Computed properties of Hf2AlN (R3m)

This crystal was built from Hf2InN (R3m) by replacing In by Al.

Structure relaxed by r2SCAN in the program VASP. Also run on that structure: RPA@r2SCAN (VASP). Relaxed separately: PBEsol (VASP) and the machine-learned potential PET-OMAD-S.

Computing times, on virtual CPUs of a shared Intel Xeon server
Method | k-points | One run
r2SCAN (VASP) | 14×14×14 | 3.8 min on 2 CPUs
PBEsol (VASP) | 14×14×14 | 2.5 min on 1 CPU
RPA@r2SCAN (VASP) | n/a | 51 min on 16 CPUs
PET-OMAD-S | n/a | under 1 s on 1 CPU
One run is the wall time to compute the 4-atom cell from scratch, at fixed geometry with those k-points, plus any analysis of its bands, orbitals and charges, which differs between methods. The RPA's time for a cell covers about twenty starts of its program, on the primitive cell and several k-meshes, which count as one run.

The RPA's numerical error is about 5 meV per atom in a crystal with a clear gap and 15 in one without, or at times three times that, so it doesn't resolve smaller differences. The Fermi velocity is from interpolated bands, which at times puts it 10 to 20% too low. The density of states is a broadened average over interpolated bands, and can be 20% or more from the value at the Fermi level itself.

Property | r2SCAN | PBEsol | RPA@r2SCAN | PET-OMAD-S
Formation energy (eV/atom) | −1.199 | −1.190 | −1.063 | −1.145
Volume per atom (Å³) | 15.58 | 15.39 | n/a | 15.49
Bulk modulus (GPa) | n/a | n/a | n/a | 148
Density of states at E_F (states/eV per atom) | 0.33 | 0.36 | n/a | n/a
Mean Fermi velocity (10⁵ m/s) | 5.6 | 5.0 | n/a | n/a

It has no band gap in r2SCAN, and the states at the Fermi level are mainly Hf d.

At 0 K, PET-OMAD-S finds no imaginary vibration in a supercell of 64 atoms.

data_Hf2AlN
_symmetry_space_group_name_H-M 'R3m'
_symmetry_Int_Tables_number 160
_cell_length_a 3.164
_cell_length_b 3.164
_cell_length_c 21.564
_cell_angle_alpha 90
_cell_angle_beta 90
_cell_angle_gamma 120
loop_
_atom_site_label
_atom_site_fract_x
_atom_site_fract_y
_atom_site_fract_z
N1 0 0 0.6119
Al1 0 0 0.4433
Hf1 0 0 0.0036
Hf2 0 0 0.218